Relaxed structures: NiS

Films of NiS with (11-20) faces were cut to different thicknesses. Each has the bulk's composition, and bare surfaces. The in-plane lattice was held at the bulk's, and all atoms relaxed.

The (11-20) surface of NiS (R3m), 4.7 Å film, relaxed in PBEsol (our DFT code):
6
Lattice="3.0936 0 0 -1.0312 5.433 0 0 0 16.1717" pbc="T T F"
S 1.064 3.57 6.43
Ni 2.569 2.061 6.902
S 0.952 0.884 8.086
Ni -0.408 4.154 8.086
Ni 2.569 2.061 9.27
S 1.064 3.57 9.742

The (11-20) surface of NiS (R3m), 4.7 Å film, relaxed in LDA (CP2K):
6
Lattice="3.0745 0 0 -1.0248 5.365 0 0 0 16.1717" pbc="T T F"
S 1.06 3.536 6.446
Ni 2.553 2.034 6.924
S 0.945 0.863 8.086
Ni -0.409 4.092 8.086
Ni 2.553 2.034 9.248
S 1.06 3.536 9.726

The (11-20) surface of NiS (R3m), 9.4 Å film, relaxed in PBEsol (our DFT code):
12
Lattice="3.0936 0 0 -1.0312 5.433 0 0 0 20.8764" pbc="T T F"
S 1.011 3.542 6.411
Ni 2.519 2.035 6.935
S 0.933 0.876 7.961
Ni -0.43 4.148 8.084
Ni 2.691 2.039 9.389
S 1.087 3.658 9.649
S 0.056 0.942 11.228
Ni 0.629 4.756 11.488
Ni 1.632 1.431 12.792
S 1.964 3.593 12.915
Ni 0.456 4.752 13.941
S -0.02 0.825 14.466

The (11-20) surface of NiS (R3m), 9.4 Å film, relaxed in LDA (CP2K):
12
Lattice="3.0745 0 0 -1.0248 5.365 0 0 0 20.8764" pbc="T T F"
S 1.015 3.511 6.459
Ni 2.51 2.011 6.986
S 0.932 0.857 7.997
Ni -0.432 4.087 8.115
Ni 2.665 2.013 9.39
S 1.072 3.614 9.667
S 0.047 0.932 11.209
Ni 0.615 4.696 11.486
Ni 1.618 1.405 12.762
S 1.957 3.54 12.88
Ni 0.46 4.694 13.891
S -0.01 0.829 14.418

The (11-20) surface of NiS (R3m), 14.1 Å film, relaxed in PBEsol (our DFT code):
18
Lattice="3.0936 0 0 -1.0312 5.433 0 0 0 25.5811" pbc="T T F"
S 0.978 3.549 6.416
Ni 2.486 2.042 6.928
S 0.901 0.877 7.947
Ni -0.458 4.152 8.099
Ni 2.657 2.032 9.378
S 1.058 3.647 9.652
S 0.044 0.917 11.202
Ni 0.625 4.717 11.54
Ni 1.654 1.428 12.791
S 2.099 3.602 12.791
Ni 0.625 4.717 14.041
S 0.044 0.917 14.379
S 1.058 3.647 15.929
Ni 2.657 2.032 16.203
Ni -0.458 4.152 17.482
S 0.901 0.877 17.634
Ni 2.486 2.042 18.653
S 0.978 3.549 19.165

The (11-20) surface of NiS (R3m), 14.1 Å film, relaxed in LDA (CP2K):
18
Lattice="3.0745 0 0 -1.0248 5.365 0 0 0 25.5811" pbc="T T F"
S 0.988 3.52 6.494
Ni 2.483 2.018 7.009
S 0.906 0.859 8.014
Ni -0.457 4.093 8.158
Ni 2.634 2.006 9.411
S 1.045 3.604 9.699
S 0.036 0.908 11.215
Ni 0.612 4.661 11.564
Ni 1.636 1.4 12.791
S 2.079 3.547 12.791
Ni 0.612 4.661 14.017
S 0.036 0.908 14.366
S 1.045 3.604 15.882
Ni 2.634 2.006 16.17
Ni -0.457 4.093 17.423
S 0.906 0.859 17.567
Ni 2.483 2.018 18.572
S 0.988 3.52 19.087

The (11-20) surface of NiS (R3m), 18.8 Å film, relaxed in PBEsol (our DFT code):
24
Lattice="3.0936 0 0 -1.0312 5.433 0 0 0 30.2858" pbc="T T F"
S 0.953 3.547 6.416
Ni 2.46 2.04 6.931
S 0.877 0.877 7.947
Ni -0.475 4.153 8.1
Ni 2.642 2.035 9.383
S 1.044 3.65 9.651
S 0.031 0.921 11.206
Ni 0.614 4.718 11.54
Ni 1.643 1.432 12.801
S 2.09 3.602 12.784
Ni 0.613 4.713 14.033
S 0.033 0.912 14.379
S 1.064 3.628 15.907
Ni 2.675 1.997 16.253
S 1.059 0.885 17.502
Ni -0.42 4.148 17.484
Ni 2.677 2.001 18.746
S 1.062 3.637 19.08
S 0.013 0.933 20.635
Ni 0.58 4.751 20.903
Ni 1.588 1.436 22.185
S 1.909 3.593 22.339
Ni 0.398 4.757 23.355
S -0.078 0.83 23.869

The (11-20) surface of NiS (R3m), 18.8 Å film, relaxed in LDA (CP2K):
24
Lattice="3.0745 0 0 -1.0248 5.365 0 0 0 30.2858" pbc="T T F"
S 0.977 3.52 6.518
Ni 2.472 2.017 7.032
S 0.895 0.859 8.041
Ni -0.473 4.094 8.18
Ni 2.617 2.007 9.437
S 1.03 3.605 9.722
S 0.021 0.911 11.243
Ni 0.598 4.662 11.588
Ni 1.623 1.405 12.827
S 2.067 3.548 12.81
Ni 0.598 4.658 14.04
S 0.024 0.904 14.394
S 1.048 3.586 15.892
Ni 2.648 1.975 16.246
S 1.042 0.865 17.475
Ni -0.427 4.087 17.459
Ni 2.648 1.979 18.698
S 1.045 3.594 19.043
S 0.005 0.923 20.564
Ni 0.568 4.689 20.849
Ni 1.577 1.411 22.106
S 1.92 3.542 22.245
Ni 0.422 4.7 23.253
S -0.047 0.838 23.768
